Crystal record: ScInGaAlS6 (R3)

ScInGaAlS6 was derived from In2GaAlO6 (R3; itself made from Al2O3 by substitution) by replacing O by S, then replacing 50% of the In by Sc in an ordered pattern.

We optimised the atoms and lattice with plane-wave PBE in Quantum ESPRESSO, keeping the symmetry. We then ran LAK (VASP) on the result. For comparison we relaxed it with the machine-learned potential MACE-MPA-0.

Computing times, on virtual CPUs of a shared server
Method | k-points | One run
PBE (Quantum ESPRESSO) | 5×5×5 | 2.6 min on 4 CPUs
LAK (VASP) | 5×5×5 | not given
MACE-MPA-0 | n/a | under 1 s on 1 CPU
One run is the wall time to compute the 10-atom cell from scratch, at fixed geometry with those k-points, plus any analysis of its bands, orbitals and charges, which differs between methods.

The formation energy's elemental references include the S8 molecule.

Property | PBE | MACE-MPA-0 | LAK
Band gap (eV) | 1.60 | n/a | 2.26
Formation energy (eV/atom) | −0.959 | −0.942 | n/a
Volume per atom (Å³) | 20.08 | 19.97 | n/a
Bulk modulus (GPa) | n/a | 84 | n/a

In PBE the gap is indirect; the valence edge is mainly S p; the conduction edge is mainly Sc d, S p and Ga s.

At 0 K, MACE-MPA-0 finds no imaginary vibration in a supercell of 80 atoms.

The crystal is trigonal (R3). Its primitive cell in POSCAR format:
ScInGaAlS6
1.0
3.1872 1.8401 5.7051
-3.1872 1.8401 5.7051
0 -3.6802 5.7051
S Al Ga Sc In
6 1 1 1 1
Direct
0.2376 0.9676 0.5442
0.4266 0.7579 0.0709
0.5442 0.2376 0.9676
0.9676 0.5442 0.2376
0.0709 0.4266 0.7579
0.7579 0.0709 0.4266
0.1533 0.1533 0.1533
0.3548 0.3548 0.3548
0.8446 0.8446 0.8446
0.6425 0.6425 0.6425

Sc has 6 S at 2.55 to 2.60 Å; Al has 6 S at 2.43 to 2.47 Å; In has 6 S at 2.55 to 2.78 Å.